Computed properties of Sc6BiSb2S3 (C2/m)

This crystal was derived from Sc2BiS (R-3m) by replacing 66.7% of the Bi by Sb in an ordered pattern.

The DFT code relaxed the cell in r2SCAN, with the DFT code's soft PAW datasets, plane waves to 500 eV, Gaussian smearing of 0.1 eV. A copy was also relaxed with the hybrid HSE06 and PBEsol.

Computing times, on virtual CPUs of a shared AMD EPYC server
Method | k-points | One run
r2SCAN | 5×5×5 | 84 s on 1 CPU
PBEsol | 5×5×5 | 61 s on 1 CPU
HSE06 | 5×5×5 | 91 s on 6 CPUs
One run is the wall time to compute the 12-atom cell from scratch, at fixed geometry with those k-points, plus any analysis of its bands, orbitals and charges, which differs between methods.

The formation energy's elemental references include the S8 molecule. HSE06 tends to make a metal's bands too wide and its moments too large, so a GGA is often nearer to measurement. The density of states is a broadened average over interpolated bands, and can be 20% or more from the value at the Fermi level itself.

Formation energy (eV/atom): r2SCAN gives −1.529, HSE06 gives −1.470, PBEsol gives −1.415
Volume per atom (Å³): r2SCAN gives 21.50, HSE06 gives 21.28, PBEsol gives 20.66
Bulk modulus (GPa): PBEsol gives 86
Density of states within 0.4 eV of E_F (states/eV per atom): r2SCAN gives 0.46, HSE06 gives 0.37, PBEsol gives 0.50
Shear modulus (GPa): PBEsol gives 50
Debye temperature from elasticity (K): PBEsol gives 363

It has no band gap in r2SCAN, and the states at the Fermi level are mainly Sc d. It has none in HSE06 either.

At 0 K, r2SCAN finds no imaginary vibration at the zone centre.

The crystal is monoclinic (C2/m). Its primitive cell in extended XYZ format, in Å:
12
Lattice="0.0002 6.7357 0.0004 5.8336 3.368 0.0008 -1.9453 -1.1231 -6.5672" pbc="T T T"
S 3.882 4.503 -3.283
S 0 4.49 -3.283
S 1.952 7.846 -3.283
Sc 3.889 2.278 -1.857
Sc 0.028 2.229 -1.858
Sc 1.916 5.596 -1.859
Sc 3.918 6.752 -4.706
Sc -0.029 0.016 -4.709
Sc 1.944 3.335 -4.709
Sb 5.833 3.369 0.001
Sb 1.945 3.367 0
Bi 3.889 6.736 0.001